Computed properties of Sn3SiGe8 (P31m)

This crystal was built from SnGe3 (P3m1; itself made from Ge by substitution) by replacing 11.1% of the Ge by Si in an ordered pattern.

Method
We optimised the atoms and lattice with plane-wave r2SCAN in VASP, keeping the symmetry. For comparison we relaxed it with PBEsol (VASP) and the machine-learned potential MACE-MPA-0.

Computing times, on virtual CPUs of a shared Intel Xeon server
Method | k-points | One run
r2SCAN (VASP) | 5×6×6 | not given
r2SCAN (GPAW) | 5×6×6 | 8.6 min on 8 CPUs
PBEsol (VASP) | 5×6×6 | not given
MACE-MPA-0 | n/a | under 1 s on 1 CPU
One run is the wall time to compute the 12-atom cell from scratch, at fixed geometry with those k-points, plus any analysis of its bands, orbitals and charges, which differs between methods.

The density of states is a broadened average over interpolated bands, and can be 20% or more from the value at the Fermi level itself.

Properties
Property | Method and value
Formation energy (eV/atom) | r2SCAN gives 0.086, PBEsol gives 0.077, MACE-MPA-0 gives 0.047
Volume per atom (Å³) | r2SCAN gives 25.50, PBEsol gives 25.33, MACE-MPA-0 gives 25.96
Bulk modulus (GPa) | MACE-MPA-0 gives 62
Density of states within 0.4 eV of E_F (states/eV per atom) | r2SCAN gives 0.08, PBEsol gives 0.13

It has no band gap in r2SCAN, and the states at the Fermi level are mainly Ge p and Ge s.

Stability
At 0 K, MACE-MPA-0 finds no imaginary vibration in a supercell of 24 atoms. In r2SCAN it is unstable against its elements.

Structure
data_Sn3SiGe8
_symmetry_space_group_name_H-M 'P31m'
_symmetry_Int_Tables_number 157
_cell_length_a 7.176
_cell_length_b 7.176
_cell_length_c 6.861
_cell_angle_alpha 90
_cell_angle_beta 90
_cell_angle_gamma 120
loop_
_atom_site_label
_atom_site_fract_x
_atom_site_fract_y
_atom_site_fract_z
Si1 0 0 0.9518
Ge1 0.3333 0.6667 0.9499
Ge2 0 0.6688 0.422
Ge3 0 0.6724 0.0622
Sn1 0 0 0.571
Sn2 0.3333 0.6667 0.5624